Ti4Ge3C (P-43m)

Ti4Ge3C was modelled from SiC (F-43m) by replacing 75% of the C by Ge in an ordered pattern, then replacing Si by Ti.

PBEsol: plane-wave DFT (VASP), gave the structure
PET-MAD-S 1.6: machine-learned potential, relaxed for itself

Computing times, on virtual CPUs of a shared server
Method | k-points | One run
PBEsol (VASP) | 7×7×7 | 3.7 min on 1 CPU
revTPSS (VASP) | 7×7×7 | 3.3 min on 2 CPUs
PET-MAD-S 1.6 | n/a | under 1 s on 1 CPU
One run is the wall time to compute the 8-atom cell from scratch, at fixed geometry with those k-points, plus any analysis of its bands, orbitals and charges, which differs between methods.

A machine-learned potential finds that this structure, once disturbed, distorts and gains at least 546 meV per atom. The density of states is a broadened average over interpolated bands, and can be 20% or more from the value at the Fermi level itself. The formation energy's elemental references include diamond-cubic C.

The crystal is cubic (P-43m). Its primitive cell in extended XYZ format, in Å:
8
Lattice="-5.4447 0 0 0 0 5.4447 0 5.4447 0" pbc="T T T"
Ge 0 0 0
Ge -2.722 2.722 0
Ge 0 2.722 2.722
C -2.722 0 2.722
Ti -1.587 4.31 3.857
Ti -3.857 1.135 3.857
Ti -1.587 1.135 1.587
Ti -3.857 4.31 1.587

At 0 K, PET-MAD-S 1.6 finds it unstable against strain. In PBEsol it is unstable against its elements.

Method | Formation energy (eV/atom) | Volume per atom (Å³) | Density of states at E_F (states/eV per atom)
PBEsol | 0.249 | 20.18 | 0.81
PET-MAD-S 1.6 | 0.153 | 20.98 | n/a

It has no band gap in PBEsol, and the states at the Fermi level are mainly Ti d.